Relaxed structures: Mo4CoPtNi2

In Mo4CoPtNi2, a fraction x of the Co atoms was replaced by Mn. Every composition used one cell of 16 atoms with 2 of these sites, and the atoms and the lattice relaxed.

Mo4MnPtNi2 (P4/mmm), relaxed in PBEsol:
{"group": "P4/mmm", "cell": {"a": 3.734, "c": 7.628}, "sites": [["Mn", "1b", 0, 0, 0.5], ["Mo", "4i", 0, 0.5, 0.2648], ["Ni", "1c", 0.5, 0.5, 0], ["Ni", "1d", 0.5, 0.5, 0.5], ["Pt", "1a", 0, 0, 0]]}
